Relaxed structures: K2PdF4

In K2PdF4, one F atom in 16 was replaced by O or Cl. All runs used one cell of 28 atoms, in which the atoms and the lattice relaxed.

K2PdF4 (P4/mmm), relaxed in HSE06:
{"group": "P4/mmm", "cell": {"a": 6.166, "c": 3.516}, "sites": [["F", "4j", 0.2246, 0.2246, 0], ["K", "2e", 0, 0.5, 0.5], ["Pd", "1a", 0, 0, 0]]}

K2PdF4 (P4/mmm), relaxed in r2SCAN+D3(BJ):
{"group": "P4/mmm", "cell": {"a": 6.037, "c": 3.404}, "sites": [["F", "4j", 0.2303, 0.2303, 0], ["K", "2e", 0, 0.5, 0.5], ["Pd", "1a", 0, 0, 0]]}

O substituting for F in K2PdF4 (P4/mmm), 1 in 16, spin-polarized, relaxed in HSE06:
{"group": "Imm2", "cell": {"a": 8.801, "b": 14.038, "c": 8.71}, "sites": [["F", "2a", 0, 0, 0.7747], ["F", "2b", 0, 0.5, 0.226], ["F", "2b", 0, 0.5, 0.7761], ["F", "4c", 0.2225, 0.5, 0.0012], ["F", "4c", 0.2243, 0, 0.0009], ["F", "4d", 0, 0.2488, 0.2255], ["F", "4d", 0, 0.2492, 0.7758], ["F", "8e", 0.2227, 0.2492, 0.0006], ["K", "8e", 0.2455, 0.3749, 0.7492], ["K", "8e", 0.2499, 0.3752, 0.2496], ["O", "2a", 0, 0, 0.2129], ["Pd", "2a", 0, 0, 0.0032], ["Pd", "2b", 0, 0.5, 0.0012], ["Pd", "4d", 0, 0.249, 0.0008]]}

O substituting for F in K2PdF4 (P4/mmm), 1 in 16, spin-polarized, relaxed in PBEsol:
{"group": "Imm2", "cell": {"a": 8.644, "b": 13.757, "c": 8.592}, "sites": [["F", "2a", 0, 0, 0.7705], ["F", "2b", 0, 0.5, 0.2297], ["F", "2b", 0, 0.5, 0.7734], ["F", "4c", 0.2267, 0.5, 0.0017], ["F", "4c", 0.2291, 0, 0], ["F", "4d", 0, 0.2486, 0.7723], ["F", "4d", 0, 0.2495, 0.2285], ["F", "8e", 0.2268, 0.2492, 0.0004], ["K", "8e", 0.2477, 0.3755, 0.7504], ["K", "8e", 0.2492, 0.375, 0.2498], ["O", "2a", 0, 0, 0.214], ["Pd", "2a", 0, 0, 0.0021], ["Pd", "2b", 0, 0.5, 0.0016], ["Pd", "4d", 0, 0.2489, 0.0005]]}

O substituting for F in K2PdF4 (P4/mmm), 1 in 16, spin-polarized, relaxed in r2SCAN:
{"group": "Imm2", "cell": {"a": 8.685, "b": 13.692, "c": 8.613}, "sites": [["F", "2a", 0, 0, 0.2292], ["F", "2b", 0, 0.5, 0.2274], ["F", "2b", 0, 0.5, 0.7704], ["F", "4c", 0.2265, 0.5, 0.9988], ["F", "4c", 0.2287, 0, 0.9995], ["F", "4d", 0, 0.2485, 0.2279], ["F", "4d", 0, 0.2491, 0.771], ["F", "8e", 0.2266, 0.2492, 0.9996], ["K", "8e", 0.2462, 0.3749, 0.25], ["K", "8e", 0.2495, 0.3752, 0.7502], ["O", "2a", 0, 0, 0.7846], ["Pd", "2a", 0, 0, 0.9971], ["Pd", "2b", 0, 0.5, 0.9988], ["Pd", "4d", 0, 0.2488, 0.9993]]}

O substituting for F in K2PdF4 (P4/mmm), 1 in 16, spin-polarized, relaxed in r2SCAN+D3(BJ):
{"group": "Imm2", "cell": {"a": 8.621, "b": 13.575, "c": 8.539}, "sites": [["F", "2a", 0, 0, 0.2311], ["F", "2b", 0, 0.5, 0.2293], ["F", "2b", 0, 0.5, 0.7687], ["F", "4c", 0.2279, 0.5, 0.999], ["F", "4c", 0.2303, 0, 0.9995], ["F", "4d", 0, 0.2486, 0.2295], ["F", "4d", 0, 0.249, 0.7691], ["F", "8e", 0.2281, 0.2492, 0.9994], ["K", "8e", 0.246, 0.3749, 0.2501], ["K", "8e", 0.2495, 0.3752, 0.7502], ["O", "2a", 0, 0, 0.783], ["Pd", "2a", 0, 0, 0.9972], ["Pd", "2b", 0, 0.5, 0.9989], ["Pd", "4d", 0, 0.2488, 0.9992]]}

Cl substituting for F in K2PdF4 (P4/mmm), 1 in 16, relaxed in HSE06:
{"group": "Imm2", "cell": {"a": 9.059, "b": 14.253, "c": 8.569}, "sites": [["Cl", "2a", 0, 0, 0.2688], ["F", "2a", 0, 0, 0.7728], ["F", "2b", 0, 0.5, 0.2298], ["F", "2b", 0, 0.5, 0.7717], ["F", "4c", 0.2156, 0.5, 0.0018], ["F", "4c", 0.217, 0, 0.0001], ["F", "4d", 0, 0.2443, 0.7708], ["F", "4d", 0, 0.2573, 0.2272], ["F", "8e", 0.2169, 0.2497, 0.999], ["K", "8e", 0.2301, 0.3696, 0.7422], ["K", "8e", 0.2484, 0.1231, 0.7465], ["Pd", "2a", 0, 0, 0.004], ["Pd", "2b", 0, 0.5, 0.0017], ["Pd", "4d", 0, 0.2496, 0.0002]]}

Cl substituting for F in K2PdF4 (P4/mmm), 1 in 16, relaxed in PBEsol:
{"group": "Imm2", "cell": {"a": 8.891, "b": 13.993, "c": 8.43}, "sites": [["Cl", "2a", 0, 0, 0.2715], ["F", "2a", 0, 0, 0.7691], ["F", "2b", 0, 0.5, 0.2329], ["F", "2b", 0, 0.5, 0.767], ["F", "4c", 0.2199, 0.5, 0.0005], ["F", "4c", 0.2214, 0, 0.0005], ["F", "4d", 0, 0.2434, 0.7668], ["F", "4d", 0, 0.2559, 0.2311], ["F", "8e", 0.221, 0.2493, 0.9988], ["K", "8e", 0.2303, 0.3697, 0.7434], ["K", "8e", 0.2487, 0.1232, 0.7469], ["Pd", "2a", 0, 0, 0.0045], ["Pd", "2b", 0, 0.5, 0.0007], ["Pd", "4d", 0, 0.2488, 0]]}

Cl substituting for F in K2PdF4 (P4/mmm), 1 in 16, relaxed in r2SCAN:
{"group": "Imm2", "cell": {"a": 8.95, "b": 13.907, "c": 8.452}, "sites": [["Cl", "2a", 0, 0, 0.2742], ["F", "2a", 0, 0, 0.7694], ["F", "2b", 0, 0.5, 0.233], ["F", "2b", 0, 0.5, 0.7664], ["F", "4c", 0.2191, 0.5, 0], ["F", "4c", 0.2209, 0, 0.0008], ["F", "4d", 0, 0.2427, 0.7666], ["F", "4d", 0, 0.2564, 0.2313], ["F", "8e", 0.2205, 0.2493, 0.9987], ["K", "8e", 0.2294, 0.3694, 0.7429], ["K", "8e", 0.2487, 0.1231, 0.7469], ["Pd", "2a", 0, 0, 0.005], ["Pd", "2b", 0, 0.5, 0.0005], ["Pd", "4d", 0, 0.2487, 0.0001]]}

Cl substituting for F in K2PdF4 (P4/mmm), 1 in 16, relaxed in r2SCAN+D3(BJ):
{"group": "Imm2", "cell": {"a": 8.889, "b": 13.775, "c": 8.372}, "sites": [["Cl", "2a", 0, 0, 0.2775], ["F", "2a", 0, 0, 0.7683], ["F", "2b", 0, 0.5, 0.2351], ["F", "2b", 0, 0.5, 0.7643], ["F", "4c", 0.2204, 0.5, 0.9997], ["F", "4c", 0.2223, 0, 0.0016], ["F", "4d", 0, 0.2423, 0.7644], ["F", "4d", 0, 0.256, 0.2332], ["F", "8e", 0.2218, 0.2493, 0.9983], ["K", "8e", 0.2292, 0.3694, 0.7423], ["K", "8e", 0.2488, 0.1231, 0.747], ["Pd", "2a", 0, 0, 0.006], ["Pd", "2b", 0, 0.5, 0.0005], ["Pd", "4d", 0, 0.2485, 0]]}
